Crystal record: Si4CSn3 (Cm)

The starting structure is that of Si (Fd-3m), with 1/8 of the Si replaced by C and 3/8 of the Si replaced by Sn in one ordered arrangement.

How was it computed?
We optimised the atoms and lattice with plane-wave r2SCAN in VASP, keeping the symmetry. For comparison we relaxed it with PBEsol (VASP) and BEEF-vdW (VASP).

Computing times, on virtual CPUs of a shared Intel Xeon server
Method | k-points | One run
r2SCAN (VASP) | 7×7×4 | not given
r2SCAN (GPAW) | 7×7×4 | 4.4 min on 8 CPUs
PBEsol (VASP) | 7×7×4 | not given
BEEF-vdW (VASP) | 7×7×4 | not given
mBJ (VASP) | 7×7×4 | not given
HSE06 (VASP) | 4×4×2 | not given
One run is the wall time to compute the 8-atom cell from scratch, at fixed geometry with those k-points, plus any analysis of its bands, orbitals and charges, which differs between methods.

A machine-learned potential finds that this structure, once disturbed, distorts and gains at least 40 meV per atom. The formation energy's elemental references include diamond-cubic C. BEEF-vdW is a GGA with nonlocal correlation for dispersion forces, fitted with surface chemistry in mind.

What does the calculation predict?
Property | r2SCAN | PBEsol | BEEF-vdW
Formation energy (eV/atom) | 0.389 | 0.347 | 0.405
Volume per atom (Å³) | 21.78 | 21.38 | 22.50

It has no band gap in r2SCAN. The hybrid B3LYP in the program VASP has no result, as it ends with partly filled bands, in which exact exchange at long range can trap a run. The tight-binding model GFN1-xTB has no result, as it failed a test of convergence.

What is known of its stability?
In r2SCAN it is unstable against its elements.

Where are the atoms?
Monoclinic, Cm (No. 8), with a = 12.847 Å, b = 3.939 Å, c = 6.970 Å, β = 98.9°
C 2a (0.6868, 0, 0.558)
Si 2a (0.1345, 0, 0.433), 2a (0.6347, 0, 0.804), 2a (0.9481, 0, 0.368), 2a (0.8369, 0, 0.602)
Sn 2a (0.1780, 0, 0.058), 2a (0.3974, 0, 0.150), 2a (0.4337, 0, 0.777)